Relaxed structures: Au3Cu

In Au3Cu, every Cu atom was replaced by Ni, Zn or Pd. Each began in the structure of Au3Cu, and the atoms and the lattice relaxed within its symmetry.

Au3Cu (P63/mmc), relaxed in vdW-DF3-opt1 (Quantum ESPRESSO):
{"group": "P6_3/mmc", "cell": {"a": 5.6, "c": 4.695}, "sites": [["Au", "6h", 0.1691, 0.3383, 0.75], ["Cu", "2c", "1/3", "2/3", 0.25]]}

Au3Cu (P63/mmc), relaxed in AM05 (VASP):
{"group": "P6_3/mmc", "cell": {"a": 5.566, "c": 4.662}, "sites": [["Au", "6h", 0.169, 0.3381, 0.75], ["Cu", "2c", "1/3", "2/3", 0.25]]}

Au3Cu (P63/mmc), relaxed in r2SCAN+rVV10 (our DFT code):
{"group": "P6_3/mmc", "cell": {"a": 5.591, "c": 4.692}, "sites": [["Au", "6h", 0.1692, 0.3384, 0.75], ["Cu", "2c", "1/3", "2/3", 0.25]]}

Au3Cu (P63/mmc), relaxed in vdW-DF-cx (SIESTA):
{"group": "P6_3/mmc", "cell": {"a": 5.649, "c": 4.684}, "sites": [["Au", "6h", 0.1694, 0.3388, 0.75], ["Cu", "2c", "1/3", "2/3", 0.25]]}

Au3Ni (P63/mmc), relaxed in vdW-DF3-opt1 (Quantum ESPRESSO):
{"group": "P6_3/mmc", "cell": {"a": 5.595, "c": 4.62}, "sites": [["Au", "6h", 0.1698, 0.3395, 0.75], ["Ni", "2c", "1/3", "2/3", 0.25]]}

Au3Ni (P63/mmc), relaxed in AM05 (VASP):
{"group": "P6_3/mmc", "cell": {"a": 5.552, "c": 4.593}, "sites": [["Au", "6h", 0.1696, 0.3392, 0.75], ["Ni", "2c", "1/3", "2/3", 0.25]]}

Au3Ni (P63/mmc), relaxed in r2SCAN+rVV10 (our DFT code):
{"group": "P6_3/mmc", "cell": {"a": 5.583, "c": 4.614}, "sites": [["Au", "6h", 0.1698, 0.3397, 0.75], ["Ni", "2c", "1/3", "2/3", 0.25]]}

Au3Ni (P63/mmc), relaxed in HSE06 (our DFT code):
{"group": "P6_3/mmc", "cell": {"a": 5.62, "c": 4.635}, "sites": [["Au", "6h", 0.1697, 0.3395, 0.75], ["Ni", "2c", "1/3", "2/3", 0.25]]}

Au3Ni (P63/mmc), relaxed in vdW-DF-cx (SIESTA):
{"group": "P6_3/mmc", "cell": {"a": 5.629, "c": 4.638}, "sites": [["Au", "6h", 0.17, 0.3399, 0.75], ["Ni", "2c", "1/3", "2/3", 0.25]]}

Au3Zn (P63/mmc), relaxed in PBEsol (our DFT code):
{"group": "P6_3/mmc", "cell": {"a": 5.659, "c": 4.678}, "sites": [["Au", "6h", 0.1689, 0.3379, 0.75], ["Zn", "2c", "1/3", "2/3", 0.25]]}

Au3Zn (P63/mmc), relaxed in vdW-DF3-opt1 (Quantum ESPRESSO):
{"group": "P6_3/mmc", "cell": {"a": 5.691, "c": 4.692}, "sites": [["Au", "6h", 0.1691, 0.3382, 0.75], ["Zn", "2c", "1/3", "2/3", 0.25]]}

Au3Zn (P63/mmc), relaxed in AM05 (VASP):
{"group": "P6_3/mmc", "cell": {"a": 5.651, "c": 4.671}, "sites": [["Au", "6h", 0.1689, 0.3378, 0.75], ["Zn", "2c", "1/3", "2/3", 0.25]]}

Au3Zn (P63/mmc), relaxed in r2SCAN+rVV10 (our DFT code):
{"group": "P6_3/mmc", "cell": {"a": 5.679, "c": 4.684}, "sites": [["Au", "6h", 0.1692, 0.3384, 0.75], ["Zn", "2c", "1/3", "2/3", 0.25]]}

Au3Zn (P63/mmc), relaxed in HSE06 (our DFT code):
{"group": "P6_3/mmc", "cell": {"a": 5.712, "c": 4.75}, "sites": [["Au", "6h", 0.1687, 0.3374, 0.75], ["Zn", "2c", "1/3", "2/3", 0.25]]}

Au3Zn (P63/mmc), relaxed in vdW-DF-cx (SIESTA):
{"group": "P6_3/mmc", "cell": {"a": 5.715, "c": 4.702}, "sites": [["Au", "6h", 0.1691, 0.3382, 0.75], ["Zn", "2c", "1/3", "2/3", 0.25]]}

Au3Pd (P63/mmc), relaxed in vdW-DF3-opt1 (Quantum ESPRESSO):
{"group": "P6_3/mmc", "cell": {"a": 5.705, "c": 4.723}, "sites": [["Au", "6h", 0.1679, 0.3358, 0.75], ["Pd", "2c", "1/3", "2/3", 0.25]]}

Au3Pd (P63/mmc), relaxed in AM05 (VASP):
{"group": "P6_3/mmc", "cell": {"a": 5.662, "c": 4.69}, "sites": [["Au", "6h", 0.1679, 0.3357, 0.75], ["Pd", "2c", "1/3", "2/3", 0.25]]}

Au3Pd (P63/mmc), relaxed in vdW-DF-cx (SIESTA):
{"group": "P6_3/mmc", "cell": {"a": 5.715, "c": 4.732}, "sites": [["Au", "6h", 0.1683, 0.3365, 0.75], ["Pd", "2c", "1/3", "2/3", 0.25]]}

Au3Pd (P63/mmc), held on the lattice of Au3Cu, relaxed in r2SCAN (our DFT code):
{"group": "P6_3/mmc", "cell": {"a": 5.62, "c": 4.723}, "sites": [["Au", "6h", 0.1678, 0.3356, 0.75], ["Pd", "2c", "1/3", "2/3", 0.25]]}

Au3Pd (P63/mmc), held on the lattice of Au3Cu, relaxed in PBEsol (our DFT code):
{"group": "P6_3/mmc", "cell": {"a": 5.574, "c": 4.67}, "sites": [["Au", "6h", 0.1677, 0.3355, 0.75], ["Pd", "2c", "1/3", "2/3", 0.25]]}

Au3Pd (P63/mmc), held on the lattice of Au3Cu, relaxed in vdW-DF3-opt1 (Quantum ESPRESSO):
{"group": "P6_3/mmc", "cell": {"a": 5.599, "c": 4.697}, "sites": [["Au", "6h", 0.1677, 0.3355, 0.75], ["Pd", "2c", "1/3", "2/3", 0.25]]}

Au3Pd (P63/mmc), held on the lattice of Au3Cu, relaxed in AM05 (VASP):
{"group": "P6_3/mmc", "cell": {"a": 5.565, "c": 4.662}, "sites": [["Au", "6h", 0.1677, 0.3354, 0.75], ["Pd", "2c", "1/3", "2/3", 0.25]]}

Au3Pd (P63/mmc), held on the lattice of Au3Cu, relaxed in r2SCAN+rVV10 (our DFT code):
{"group": "P6_3/mmc", "cell": {"a": 5.59, "c": 4.692}, "sites": [["Au", "6h", 0.1678, 0.3355, 0.75], ["Pd", "2c", "1/3", "2/3", 0.25]]}

Au3Pd (P63/mmc), held on the lattice of Au3Cu, relaxed in HSE06 (our DFT code):
{"group": "P6_3/mmc", "cell": {"a": 5.661, "c": 4.702}, "sites": [["Au", "6h", 0.1678, 0.3355, 0.75], ["Pd", "2c", "1/3", "2/3", 0.25]]}

Au3Pd (P63/mmc), held on the lattice of Au3Cu, relaxed in vdW-DF-cx (SIESTA):
{"group": "P6_3/mmc", "cell": {"a": 5.649, "c": 4.684}, "sites": [["Au", "6h", 0.1683, 0.3365, 0.75], ["Pd", "2c", "1/3", "2/3", 0.25]]}
